Relaxed structures from a DFT study of B on Te's site in Sb2Te3 (R-3m)

They can include metastable forms and reference structures, such as a clean host or a free molecule. Learned potentials proposed many of the starting structures, and made any amorphous part.

A periodic cell (BSb38Te56, charge -1), relaxed in r2SCAN+rVV10:
95
Lattice="-4.2864 9.8991 -10.3073 -15.0026 3.7122 0 -4.2864 12.3739 10.3073" pbc="T T T"
Te -4.298 9.906 -10.276
Sb -8.633 12.408 -8.365
Sb -12.877 12.385 -8.211
Sb -17.028 12.556 -8.086
Sb -6.362 8.804 -7.78
Te -8.585 14.87 -6.681
Te -14.977 11.149 -6.578
Te -10.712 11.128 -6.62
Te -6.51 11.371 -6.598
Te -12.807 14.894 -6.641
Te -17.026 15.02 -6.624
Te -4.256 8.544 -5.522
Te -8.525 9.883 -3.76
Te -6.41 6.167 -3.713
Te -17.181 9.866 -3.703
Te -12.858 9.892 -3.658
Te -15.052 13.629 -3.729
Te -6.404 13.574 -3.74
Te -17.165 17.277 -3.725
Te -10.751 6.181 -3.621
Te -10.706 13.623 -3.632
Te -8.57 17.34 -3.602
Te -12.875 17.358 -3.595
B -4.296 9.635 -3.495
Sb -19.288 15.564 -2.606
Sb -17.403 12.486 -2.308
Sb -6.129 8.726 -2.222
Sb -8.523 12.304 -2.12
Sb -8.501 5.015 -1.98
Sb -10.641 8.626 -2.021
Sb -15.017 8.718 -1.98
Sb -12.855 12.368 -2.001
Sb -15.066 16.043 -1.975
Sb -4.27 4.917 -1.943
Sb -10.75 16.204 -1.892
Sb -6.381 16.154 -1.909
Sb -17.159 19.791 -1.899
Sb -12.83 19.804 -1.878
Sb -8.563 19.799 -1.922
Sb -12.934 4.937 -1.838
Te -8.511 7.471 -0.062
Te -6.476 3.724 -0.007
Te -2.141 3.724 0.014
Te -4.258 7.414 -0.016
Te -12.847 7.459 -0.011
Te -6.405 11.137 -0.012
Te -15.026 11.159 -0.005
Te -10.719 11.159 -0.035
Te -17.191 14.822 -0.041
Te -12.876 14.852 0.007
Te -19.298 18.487 0.008
Te -15.008 18.537 0.027
Te -10.712 18.579 0.018
Te -21.437 22.248 -0.024
Te -17.14 22.24 0.023
Te -8.58 14.871 0.079
Te -10.803 3.674 0.16
Te -12.736 22.205 0.169
Sb -15.123 13.607 1.847
Sb -19.311 20.865 1.848
Sb -6.403 6.205 1.897
Sb -14.92 6.265 1.917
Sb -10.599 6.326 1.93
Sb -17.14 9.919 1.934
Sb -8.532 9.905 1.871
Sb -4.331 9.854 1.92
Sb -12.899 9.959 1.892
Sb -8.62 17.062 1.93
Sb -17.172 17.257 1.935
Sb -12.893 17.275 1.948
Sb -10.805 13.502 1.999
Sb -6.431 13.489 1.97
Sb -15.017 21.024 1.971
Te -14.975 8.688 3.628
Te -10.687 8.716 3.629
Te -6.432 8.66 3.625
Te -8.59 12.318 3.648
Te -17.151 12.375 3.635
Te -10.734 16.01 3.639
Te -6.441 15.997 3.618
Te -15.003 16.065 3.631
Te -17.177 19.75 3.611
Te -12.911 12.354 3.651
Te -19.294 16.021 3.651
Te -12.902 19.805 3.747
Te -10.721 11.133 6.728
Te -6.439 11.144 6.714
Te -14.991 11.165 6.705
Te -12.813 14.842 6.737
Te -8.565 14.823 6.712
Te -17.132 14.863 6.718
Te -19.305 18.556 6.73
Sb -15.028 13.609 8.429
Sb -10.679 13.589 8.386
Sb -6.393 13.587 8.442

A periodic cell (BSb38Te56, charge +1), relaxed in r2SCAN+rVV10:
95
Lattice="-4.2864 9.8991 -10.3073 -15.0026 3.7122 0 -4.2864 12.3739 10.3073" pbc="T T T"
Sb -8.799 12.431 -8.506
Sb -12.975 12.288 -8.355
Sb -17.152 12.371 -8.252
Te -15.064 11.105 -6.652
Te -10.769 11.125 -6.718
Te -6.33 11.06 -6.672
Te -8.572 14.82 -6.691
Te -12.86 14.88 -6.664
Te -17.463 14.78 -6.59
Te -4.332 7.922 -6.284
B -4.418 10.128 -5.752
Te -10.755 6.177 -3.651
Te -6.496 6.175 -3.698
Te -8.659 9.845 -3.717
Te -17.164 9.914 -3.683
Te -12.865 9.886 -3.688
Te -15 13.61 -3.678
Te -10.661 13.606 -3.706
Te -17.126 17.339 -3.721
Te -12.827 17.323 -3.676
Te -8.536 17.293 -3.664
Sb -4.375 10.547 -3.471
Te -5.932 12.953 -3.51
Sb -4.291 4.987 -2.059
Sb -15.032 8.645 -2.053
Sb -6.365 8.768 -2.135
Sb -8.416 12.243 -2.148
Sb -15.048 16.131 -2.114
Sb -17.118 19.701 -2.067
Sb -8.626 4.994 -2.042
Sb -10.794 8.67 -1.99
Sb -12.775 12.434 -2.011
Sb -10.688 16.111 -2.005
Sb -12.852 19.773 -1.969
Sb -8.593 19.801 -2.046
Sb -12.928 4.914 -1.928
Sb -17.018 12.423 -1.856
Sb -21.301 19.877 -1.949
Te -2.201 3.729 -0.061
Te -4.338 7.448 -0.069
Te -15.047 11.144 -0.128
Te -21.442 22.145 -0.15
Te -10.799 3.66 0.02
Te -6.472 3.723 0.028
Te -12.899 7.409 -0.038
Te -8.565 7.415 0.011
Te -10.725 11.131 -0.032
Te -6.411 11.107 -0.036
Te -12.861 14.83 -0.036
Te -17.18 14.872 -0.018
Te -19.266 18.478 -0.014
Te -15.009 18.541 -0.035
Te -10.711 18.516 -0.048
Te -12.854 22.241 0.022
Te -17.158 22.264 -0.004
Te -8.568 14.852 0.064
Sb -15.086 6.281 1.755
Sb -15.119 13.66 1.814
Sb -19.301 20.837 1.799
Sb -10.514 6.327 1.863
Sb -17.22 9.927 1.915
Sb -4.274 9.866 1.899
Sb -8.448 9.994 1.872
Sb -10.824 13.537 1.946
Sb -8.652 17.042 1.874
Sb -12.905 17.286 1.89
Sb -15.078 20.994 1.906
Sb -6.416 6.2 2.035
Sb -12.779 9.884 2.049
Sb -6.411 13.546 1.984
Sb -17.17 17.3 1.957
Sb -10.8 21.02 1.956
Te -15.091 8.66 3.571
Te -6.407 8.703 3.639
Te -12.889 12.339 3.645
Te -17.149 12.37 3.6
Te -8.562 12.361 3.636
Te -19.258 16.033 3.646
Te -15.008 16.033 3.596
Te -10.746 16.015 3.602
Te -6.429 15.997 3.597
Te -17.182 19.766 3.611
Te -12.91 19.761 3.597
Te -10.69 8.655 3.655
Te -14.983 11.132 6.626
Te -6.456 11.131 6.624
Te -17.135 14.842 6.64
Te -8.597 14.835 6.634
Te -12.854 14.867 6.648
Te -19.313 18.517 6.627
Te -10.702 11.146 6.651
Sb -14.991 13.637 8.34
Sb -10.715 13.597 8.286
Sb -6.415 13.586 8.328
Te -4.321 12.331 10.245

A periodic cell (BSb38Te56, charge -2, atomic moments summing to 0.5 μB), relaxed in r2SCAN+rVV10:
95
Lattice="-4.2864 9.8991 -10.3073 -15.0026 3.7122 0 -4.2864 12.3739 10.3073" pbc="T T T"
Sb -17.13 12.365 -8.311
Sb -12.893 12.364 -8.324
Sb -8.578 12.36 -8.328
Te -4.281 7.45 -6.654
Te -15 11.127 -6.664
Te -10.717 11.124 -6.658
Te -6.408 11.109 -6.664
Te -12.861 14.843 -6.656
Te -8.574 14.828 -6.653
Te -17.176 14.809 -6.618
Te -6.377 6.221 -3.676
Te -17.211 9.947 -3.687
Te -8.539 9.937 -3.672
Te -6.433 13.527 -3.686
Te -15.063 13.64 -3.688
Te -17.141 17.254 -3.69
Te -10.696 6.208 -3.641
Te -12.86 9.911 -3.628
Te -10.734 13.598 -3.615
Te -12.871 17.307 -3.63
Te -8.56 17.293 -3.629
B -4.275 9.909 -3.017
Sb -6.122 8.848 -2.198
Sb -17.434 12.558 -2.213
Sb -19.281 15.753 -2.23
Sb -8.515 5.001 -1.969
Sb -4.267 4.968 -1.956
Sb -15.026 8.723 -1.953
Sb -10.658 8.688 -1.958
Sb -12.915 12.383 -1.952
Sb -8.563 12.372 -1.952
Sb -6.394 16.033 -1.955
Sb -15.019 16.07 -1.965
Sb -17.165 19.749 -1.957
Sb -12.851 19.796 -1.951
Sb -12.84 4.977 -1.948
Sb -10.712 16.086 -1.949
Sb -8.546 19.787 -1.948
Te -10.704 3.698 -0.026
Te -6.422 3.699 -0.005
Te -2.139 3.708 0.002
Te -12.874 7.441 -0.028
Te -8.557 7.436 0.029
Te -15.027 11.147 0.039
Te -10.735 11.146 -0.001
Te -12.867 14.842 0.016
Te -8.575 14.853 0.013
Te -19.282 18.524 0.032
Te -15.003 18.546 0.016
Te -10.712 18.549 0.005
Te -21.428 22.238 -0.015
Te -17.141 22.244 -0.009
Te -12.858 22.263 -0.006
Te -4.279 7.403 0.056
Te -6.452 11.149 0.062
Te -17.14 14.85 0.061
Sb -10.655 6.242 1.938
Sb -6.415 6.185 1.934
Sb -17.169 9.896 1.942
Sb -12.929 9.915 1.932
Sb -15.05 13.596 1.939
Sb -6.445 13.571 1.945
Sb -17.171 17.274 1.939
Sb -19.303 20.927 1.912
Sb -14.98 6.167 2.001
Sb -8.586 9.898 1.959
Sb -4.316 9.88 1.973
Sb -10.744 13.586 2
Sb -12.886 17.299 1.984
Sb -8.573 17.308 1.992
Sb -15.032 21.004 1.976
Sb -10.713 21.022 1.951
Te -12.848 19.793 3.649
Te -14.989 8.635 3.664
Te -10.722 8.647 3.657
Te -6.441 8.643 3.662
Te -17.149 12.353 3.662
Te -12.854 12.352 3.668
Te -8.579 12.369 3.668
Te -19.299 16.08 3.662
Te -15.002 16.076 3.662
Te -10.714 16.077 3.667
Te -6.425 16.091 3.661
Te -17.145 19.8 3.658
Te -14.998 11.103 6.669
Te -10.727 11.111 6.675
Te -6.425 11.13 6.672
Te -17.14 14.845 6.675
Te -12.854 14.864 6.673
Te -8.572 14.856 6.673
Te -19.291 18.593 6.679
Sb -14.981 13.622 8.363
Sb -10.707 13.601 8.35
Sb -6.408 13.619 8.358
Te -19.275 16.079 10.295

A periodic cell (BSb38Te56, atomic moments summing to 0.6 μB), relaxed in r2SCAN+rVV10:
95
Lattice="-4.2864 9.8991 -10.3073 -15.0026 3.7122 0 -4.2864 12.3739 10.3073" pbc="T T T"
Sb -16.937 12.509 -8.359
Sb -8.613 12.442 -8.275
Sb -12.832 12.372 -8.247
Te -14.994 11.136 -6.681
Te -6.453 11.121 -6.677
Te -17.081 14.899 -6.672
Te -10.71 11.116 -6.609
Te -12.87 14.869 -6.613
Te -8.596 14.866 -6.641
Te -4.35 9.064 -5.253
Te -6.348 6.328 -3.725
Te -17.209 9.936 -3.658
Te -8.493 9.876 -3.679
Te -6.412 13.495 -3.736
Te -15.095 13.604 -3.679
Te -10.735 13.579 -3.661
Te -17.176 17.233 -3.696
Te -12.903 17.318 -3.655
Te -8.575 17.301 -3.66
Te -10.703 6.223 -3.65
Te -12.881 9.905 -3.638
B -4.323 9.758 -3.169
Sb -19.29 15.689 -2.33
Sb -8.548 12.287 -2.079
Sb -17.431 12.506 -2.128
Sb -4.26 4.945 -1.976
Sb -12.894 4.982 -1.96
Sb -8.424 5.112 -1.98
Sb -10.681 8.646 -1.967
Sb -6.144 8.779 -2.017
Sb -12.889 12.375 -1.98
Sb -15.065 16.027 -1.969
Sb -10.749 16.124 -2.001
Sb -6.381 16.07 -1.992
Sb -12.84 19.771 -1.991
Sb -8.564 19.796 -1.983
Sb -15.03 8.748 -1.946
Sb -17.143 19.759 -1.921
Te -10.733 18.537 -0.061
Te -21.434 22.227 -0.093
Te -6.469 3.724 -0.004
Te -2.169 3.712 -0.003
Te -12.85 7.448 -0.026
Te -4.295 7.411 0.036
Te -8.547 7.461 -0.016
Te -15.035 11.146 0.013
Te -10.733 11.161 -0.007
Te -6.446 11.155 0.035
Te -17.187 14.827 0.004
Te -12.88 14.838 0.003
Te -19.304 18.5 -0.01
Te -15.018 18.547 0.002
Te -17.145 22.256 -0.016
Te -10.739 3.703 0.086
Te -8.584 14.889 0.057
Te -12.777 22.222 0.122
Sb -19.33 20.91 1.82
Sb -14.977 6.185 1.942
Sb -12.919 9.928 1.908
Sb -8.575 9.91 1.939
Sb -15.09 13.612 1.898
Sb -8.629 17.105 1.871
Sb -17.191 17.285 1.915
Sb -12.909 17.271 1.941
Sb -10.896 21.066 1.927
Sb -6.481 6.195 1.956
Sb -10.669 6.321 1.973
Sb -17.145 9.897 1.958
Sb -4.339 9.858 1.97
Sb -10.806 13.531 2.003
Sb -6.422 13.538 1.975
Sb -15.096 20.986 1.982
Te -14.999 8.636 3.631
Te -15.013 16.078 3.632
Te -10.726 16.056 3.623
Te -6.456 16.062 3.59
Te -17.208 19.769 3.633
Te -12.914 19.8 3.628
Te -10.734 8.711 3.673
Te -6.457 8.657 3.67
Te -8.599 12.347 3.657
Te -17.159 12.369 3.654
Te -12.907 12.357 3.659
Te -19.285 16.055 3.654
Te -6.441 11.139 6.644
Te -14.995 11.127 6.657
Te -10.74 11.134 6.667
Te -17.131 14.859 6.653
Te -12.851 14.899 6.662
Te -8.583 14.868 6.656
Te -19.295 18.586 6.67
Sb -10.786 13.661 8.255
Sb -15.04 13.567 8.351
Sb -6.365 13.616 8.353
Te -4.293 12.386 10.244

A periodic cell (BSb38Te56, charge -3), relaxed in r2SCAN+rVV10:
95
Lattice="-4.2864 9.8991 -10.3073 -15.0026 3.7122 0 -4.2864 12.3739 10.3073" pbc="T T T"
Te -19.28 13.608 -10.302
Sb -17.115 12.382 -8.281
Sb -12.883 12.368 -8.293
Sb -8.563 12.363 -8.284
Te -4.288 7.453 -6.582
Te -15.011 11.128 -6.616
Te -10.732 11.136 -6.6
Te -6.403 11.112 -6.583
Te -17.172 14.824 -6.599
Te -12.87 14.847 -6.623
Te -8.589 14.843 -6.616
Te -10.693 6.211 -3.665
Te -6.377 6.166 -3.72
Te -17.202 9.901 -3.722
Te -12.88 9.92 -3.654
Te -8.574 9.957 -3.718
Te -6.476 13.552 -3.727
Te -15.035 13.659 -3.723
Te -17.102 17.261 -3.733
Te -12.84 17.321 -3.658
Te -8.554 17.297 -3.652
Te -10.756 13.615 -3.647
B -4.288 9.898 -3.139
Sb -6.061 8.883 -2.305
Sb -17.518 12.579 -2.296
Sb -19.297 15.661 -2.313
Sb -4.277 4.947 -1.989
Sb -8.509 5.003 -1.978
Sb -15.04 8.713 -1.968
Sb -10.659 8.698 -1.963
Sb -12.947 12.392 -1.971
Sb -8.588 12.373 -1.986
Sb -6.412 16.014 -1.967
Sb -15.023 16.07 -2.003
Sb -17.168 19.719 -1.984
Sb -12.839 4.977 -1.945
Sb -10.719 16.086 -1.949
Sb -12.848 19.79 -1.947
Sb -8.548 19.786 -1.944
Te -10.707 3.7 -0.008
Te -6.425 3.696 0.011
Te -2.151 3.703 0.013
Te -12.872 7.442 -0.014
Te -8.562 7.439 0.025
Te -10.74 11.144 0.008
Te -15.046 11.155 0.04
Te -12.863 14.848 0.031
Te -8.578 14.842 0.031
Te -19.284 18.501 0.032
Te -14.996 18.549 0.032
Te -10.707 18.555 0.027
Te -21.436 22.234 0.006
Te -17.143 22.236 0.002
Te -12.858 22.266 0.014
Te -4.287 7.396 0.056
Te -6.457 11.142 0.058
Te -17.124 14.854 0.065
Sb -6.409 6.192 1.938
Sb -17.188 9.913 1.944
Sb -6.447 13.549 1.945
Sb -15.06 13.612 1.948
Sb -17.163 17.258 1.946
Sb -19.296 20.914 1.934
Sb -14.967 6.191 2.034
Sb -10.653 6.254 1.967
Sb -12.933 9.93 1.963
Sb -8.581 9.909 1.956
Sb -4.316 9.883 1.982
Sb -10.747 13.594 2.031
Sb -12.878 17.306 2.012
Sb -8.552 17.313 2.043
Sb -15.036 21.009 2.011
Sb -10.701 21.031 2.005
Te -14.998 8.643 3.72
Te -6.441 8.65 3.685
Te -10.722 8.653 3.686
Te -12.862 12.348 3.719
Te -17.157 12.358 3.697
Te -8.578 12.361 3.703
Te -19.3 16.076 3.696
Te -15.011 16.078 3.703
Te -10.724 16.068 3.727
Te -6.422 16.08 3.712
Te -17.16 19.801 3.706
Te -12.859 19.796 3.711
Te -14.995 11.089 6.642
Te -8.564 14.825 6.646
Te -10.715 11.101 6.651
Te -6.414 11.126 6.652
Te -17.131 14.842 6.654
Te -12.855 14.842 6.655
Te -19.282 18.584 6.655
Sb -10.714 13.584 8.348
Sb -14.99 13.616 8.367
Sb -6.414 13.605 8.359

A periodic cell (BSb38Te56, charge -1), relaxed in r2SCAN+rVV10:
95
Lattice="-4.2864 9.8991 -10.3073 -15.0026 3.7122 0 -4.2864 12.3739 10.3073" pbc="T T T"
Te -4.291 9.905 -10.279
Sb -8.615 12.414 -8.345
Sb -12.871 12.388 -8.229
Sb -17.06 12.543 -8.066
Sb -6.338 8.786 -7.806
Te -10.721 11.142 -6.602
Te -14.976 11.162 -6.568
Te -6.499 11.344 -6.569
Te -12.827 14.885 -6.616
Te -8.582 14.878 -6.643
Te -17.054 15.035 -6.605
Te -4.278 8.458 -5.55
Te -8.526 9.895 -3.765
Te -6.397 13.558 -3.774
Te -17.156 17.277 -3.759
Te -10.734 6.188 -3.651
Te -6.432 6.165 -3.705
Te -17.174 9.852 -3.726
Te -12.851 9.895 -3.673
Te -15.053 13.633 -3.743
Te -10.717 13.612 -3.672
Te -12.87 17.337 -3.644
Te -8.562 17.337 -3.631
B -4.305 9.612 -3.54
Sb -19.29 15.541 -2.637
Sb -17.426 12.466 -2.317
Sb -6.124 8.754 -2.249
Sb -8.541 12.314 -2.122
Sb -4.284 4.898 -1.951
Sb -8.522 4.985 -1.996
Sb -10.644 8.626 -2.004
Sb -15.023 8.703 -1.988
Sb -12.877 12.37 -2.008
Sb -15.067 16.042 -1.989
Sb -12.926 4.928 -1.867
Sb -6.392 16.145 -1.915
Sb -10.754 16.186 -1.91
Sb -17.171 19.769 -1.926
Sb -12.851 19.787 -1.917
Sb -8.578 19.798 -1.939
Te -6.468 3.719 -0.007
Te -2.144 3.724 0.004
Te -4.28 7.422 -0.01
Te -12.841 7.457 -0.002
Te -8.527 7.471 -0.03
Te -6.414 11.139 -0.021
Te -15.024 11.157 0.002
Te -10.713 11.18 -0.024
Te -17.178 14.831 -0.02
Te -12.872 14.863 0.015
Te -19.295 18.492 0.028
Te -15.005 18.543 0.035
Te -10.715 18.578 0.004
Te -21.429 22.25 -0.032
Te -17.136 22.235 0.021
Te -8.581 14.886 0.097
Te -12.756 22.212 0.142
Te -10.826 3.65 0.156
Sb -6.406 6.21 1.927
Sb -14.928 6.272 1.94
Sb -17.143 9.939 1.942
Sb -8.527 9.907 1.894
Sb -4.318 9.871 1.93
Sb -12.895 9.978 1.917
Sb -15.097 13.628 1.864
Sb -8.584 17.103 1.935
Sb -19.293 20.877 1.875
Sb -10.605 6.329 1.952
Sb -10.777 13.524 2.025
Sb -6.409 13.491 1.983
Sb -17.148 17.268 1.96
Sb -12.86 17.298 1.974
Sb -15.01 21.027 1.988
Te -6.442 16.005 3.647
Te -14.993 8.702 3.662
Te -10.69 8.712 3.658
Te -6.432 8.663 3.658
Te -8.586 12.328 3.689
Te -17.159 12.386 3.655
Te -12.901 12.365 3.684
Te -19.284 16.028 3.692
Te -10.709 16.043 3.679
Te -14.992 16.072 3.668
Te -17.173 19.764 3.666
Te -12.892 19.814 3.772
Te -14.999 11.149 6.674
Te -10.737 11.121 6.679
Te -6.434 11.139 6.67
Te -12.815 14.846 6.692
Te -8.565 14.816 6.678
Te -17.129 14.858 6.68
Te -19.299 18.547 6.687
Sb -15.026 13.611 8.402
Sb -10.683 13.573 8.378
Sb -6.394 13.576 8.424

A periodic cell (BSb38Te56, charge +1), relaxed in r2SCAN+rVV10:
95
Lattice="-4.2864 9.8991 -10.3073 -15.0026 3.7122 0 -4.2864 12.3739 10.3073" pbc="T T T"
Sb -8.791 12.455 -8.514
Sb -12.957 12.304 -8.351
Sb -17.141 12.383 -8.243
Te -10.761 11.143 -6.686
Te -6.334 11.053 -6.657
Te -8.556 14.823 -6.663
Te -15.054 11.123 -6.647
Te -12.861 14.882 -6.648
Te -17.477 14.777 -6.537
Te -4.342 7.884 -6.294
B -4.436 10.093 -5.724
Te -10.752 6.175 -3.713
Te -6.462 6.216 -3.732
Te -8.647 9.837 -3.746
Te -17.157 9.92 -3.699
Te -12.861 9.893 -3.725
Te -15.016 13.622 -3.71
Te -10.65 13.6 -3.741
Te -17.151 17.314 -3.685
Te -12.84 17.315 -3.717
Te -8.531 17.282 -3.701
Sb -4.404 10.532 -3.456
Te -5.963 12.974 -3.543
Sb -8.642 4.977 -2.088
Sb -4.304 4.984 -2.063
Sb -15.035 8.645 -2.057
Sb -6.388 8.768 -2.115
Sb -8.422 12.239 -2.141
Sb -15.067 16.122 -2.104
Sb -17.143 19.691 -2.062
Sb -8.606 19.786 -2.064
Sb -12.932 4.914 -1.964
Sb -10.801 8.665 -2.01
Sb -12.788 12.428 -2.037
Sb -10.705 16.098 -2.033
Sb -12.871 19.758 -1.997
Sb -17.039 12.423 -1.876
Sb -6.328 16.138 -1.943
Te -2.191 3.728 -0.06
Te -4.329 7.447 -0.05
Te -15.035 11.156 -0.129
Te -10.715 18.512 -0.059
Te -21.437 22.159 -0.136
Te -10.781 3.652 -0.003
Te -6.476 3.726 0.018
Te -12.892 7.407 -0.043
Te -8.587 7.403 0.033
Te -10.723 11.136 -0.04
Te -6.421 11.127 0
Te -12.841 14.825 -0.027
Te -17.176 14.873 -0.015
Te -19.272 18.484 0.002
Te -15.008 18.545 -0.018
Te -12.862 22.246 0.01
Te -17.159 22.266 0.004
Te -8.57 14.839 0.065
Sb -15.077 6.268 1.782
Sb -15.101 13.676 1.822
Sb -19.293 20.849 1.816
Sb -10.527 6.326 1.884
Sb -17.184 9.933 1.943
Sb -4.259 9.888 1.93
Sb -8.461 9.99 1.888
Sb -8.624 17.058 1.88
Sb -12.881 17.297 1.901
Sb -15.052 21.015 1.931
Sb -10.781 21.022 1.934
Sb -6.402 6.218 2.035
Sb -12.789 9.897 2.036
Sb -10.806 13.543 1.962
Sb -6.399 13.55 2.004
Sb -17.144 17.315 1.988
Te -15.058 8.651 3.603
Te -17.141 12.381 3.635
Te -14.994 16.047 3.633
Te -10.74 16.029 3.637
Te -6.44 16.02 3.63
Te -12.889 19.771 3.624
Te -10.71 8.656 3.652
Te -6.409 8.698 3.665
Te -12.891 12.33 3.664
Te -8.563 12.355 3.667
Te -19.252 16.047 3.69
Te -17.177 19.778 3.651
Te -14.992 11.093 6.6
Te -10.72 11.126 6.611
Te -6.454 11.125 6.585
Te -17.136 14.829 6.6
Te -12.855 14.846 6.594
Te -8.598 14.834 6.604
Te -19.31 18.522 6.592
Sb -15.007 13.613 8.317
Sb -10.729 13.583 8.267
Sb -6.431 13.578 8.309
Te -4.309 12.335 10.236

A periodic cell (BSb38Te56, charge -2, atomic moments summing to 0.5 μB), relaxed in r2SCAN+rVV10:
95
Lattice="-4.2864 9.8991 -10.3073 -15.0026 3.7122 0 -4.2864 12.3739 10.3073" pbc="T T T"
Sb -17.119 12.381 -8.292
Sb -12.883 12.369 -8.3
Sb -8.567 12.368 -8.3
Te -4.286 7.458 -6.611
Te -15.007 11.136 -6.623
Te -10.719 11.134 -6.613
Te -6.402 11.107 -6.61
Te -17.185 14.817 -6.606
Te -12.866 14.841 -6.623
Te -8.578 14.833 -6.616
Te -10.692 6.209 -3.681
Te -6.365 6.223 -3.719
Te -17.197 9.94 -3.725
Te -12.856 9.913 -3.668
Te -8.519 9.925 -3.715
Te -6.427 13.53 -3.729
Te -15.057 13.639 -3.721
Te -10.737 13.595 -3.659
Te -17.14 17.238 -3.728
Te -12.863 17.302 -3.671
Te -8.558 17.286 -3.67
B -4.28 9.902 -3.042
Sb -6.121 8.839 -2.233
Sb -17.438 12.546 -2.248
Sb -19.288 15.746 -2.248
Sb -12.849 4.973 -1.969
Sb -8.523 5.002 -1.985
Sb -4.273 4.962 -1.974
Sb -15.027 8.713 -1.975
Sb -10.664 8.68 -1.974
Sb -12.922 12.375 -1.971
Sb -8.566 12.361 -1.982
Sb -6.406 16.029 -1.973
Sb -15.025 16.063 -1.986
Sb -10.719 16.077 -1.965
Sb -17.175 19.736 -1.985
Sb -12.858 19.787 -1.969
Sb -8.556 19.781 -1.967
Te -10.697 3.709 -0.026
Te -6.42 3.704 -0.002
Te -2.142 3.712 -0.003
Te -12.862 7.441 -0.026
Te -8.57 7.434 0.043
Te -15.027 11.144 0.042
Te -10.732 11.146 0
Te -12.865 14.842 0.02
Te -8.575 14.844 0.015
Te -19.288 18.523 0.038
Te -15.004 18.548 0.019
Te -10.711 18.549 0.005
Te -21.43 22.24 -0.019
Te -17.143 22.242 -0.014
Te -12.861 22.266 -0.006
Te -4.287 7.408 0.054
Te -6.451 11.138 0.057
Te -17.137 14.846 0.067
Sb -19.293 20.931 1.928
Sb -14.971 6.177 2.021
Sb -6.413 6.194 1.952
Sb -10.652 6.25 1.962
Sb -17.169 9.908 1.955
Sb -12.927 9.928 1.954
Sb -8.581 9.899 1.979
Sb -4.305 9.886 1.996
Sb -15.045 13.605 1.956
Sb -10.736 13.594 2.024
Sb -6.435 13.567 1.959
Sb -17.161 17.276 1.955
Sb -12.877 17.307 2.002
Sb -8.561 17.312 2.017
Sb -15.027 21.013 1.999
Sb -10.705 21.029 1.978
Te -15.001 8.64 3.703
Te -10.725 8.649 3.69
Te -6.445 8.646 3.698
Te -17.151 12.357 3.702
Te -12.861 12.356 3.709
Te -8.58 12.369 3.706
Te -19.299 16.082 3.702
Te -15.008 16.08 3.699
Te -10.719 16.083 3.713
Te -6.427 16.089 3.701
Te -17.154 19.804 3.697
Te -12.856 19.798 3.692
Te -14.997 11.1 6.629
Te -10.724 11.105 6.637
Te -6.426 11.126 6.635
Te -17.137 14.845 6.634
Te -12.851 14.865 6.636
Te -8.569 14.854 6.636
Te -19.287 18.589 6.637
Sb -14.992 13.619 8.344
Sb -10.716 13.597 8.33
Sb -6.42 13.611 8.342
Te -19.278 16.082 10.29

A periodic cell (BSb20Te29, charge -3), relaxed in r2SCAN+rVV10:
50
Lattice="10.7161 -3.7122 0 -4.2864 2.4748 -10.3073 0 14.8487 0" pbc="T T T"
Te -0.099 2.497 -10.29
Te -4.271 10.001 -10.284
Te -2.112 13.602 -10.285
Te 2.301 13.549 -10.155
Sb 6.361 1.286 -8.506
Sb 2.211 8.583 -8.475
Sb 4.305 5.008 -8.41
Sb -2.165 8.703 -8.351
Sb 0.054 12.426 -8.407
Sb -2.195 16.146 -8.438
Sb 2.049 1.306 -8.325
Sb -0.037 5.01 -8.306
Sb 6.537 8.946 -8.175
Sb 4.367 12.442 -7.922
Te 6.399 3.716 -6.684
Te -2.14 3.763 -6.706
Te 4.32 7.441 -6.702
Te -0.015 7.485 -6.651
Te -2.186 11.168 -6.658
Te -0.022 14.889 -6.659
Te 4.197 0.174 -6.593
Te 2.101 3.783 -6.64
Te 2.148 11.114 -6.635
Te 6.417 12.305 -5.466
Te 4.268 2.365 -3.809
Te 8.558 2.376 -3.766
Te -0.093 2.499 -3.705
Te 2.169 6.178 -3.677
Te 6.459 6.199 -3.689
Te 8.592 9.847 -3.742
Te 0.044 9.917 -3.682
Te 4.389 9.876 -3.681
Te 2.248 13.573 -3.706
B 6.378 -1.485 -3.438
Sb 6.365 0.696 -2.58
Sb 8.307 -2.329 -2.271
Sb 4.284 4.905 -2.055
Sb 4.536 12.44 -2.146
Sb 1.994 1.239 -1.981
Sb 8.521 4.932 -1.953
Sb 2.204 8.731 -1.991
Sb 0.023 12.387 -2.034
Sb -0.088 5.082 -1.874
Sb 6.499 8.641 -1.913
Te 2.127 3.727 -0.07
Te 6.44 3.671 -0.069
Te 8.638 7.379 -0.066
Te 8.525 0.012 -0.046
Te 4.293 7.394 -0.047
Te 10.677 11.135 -0.043
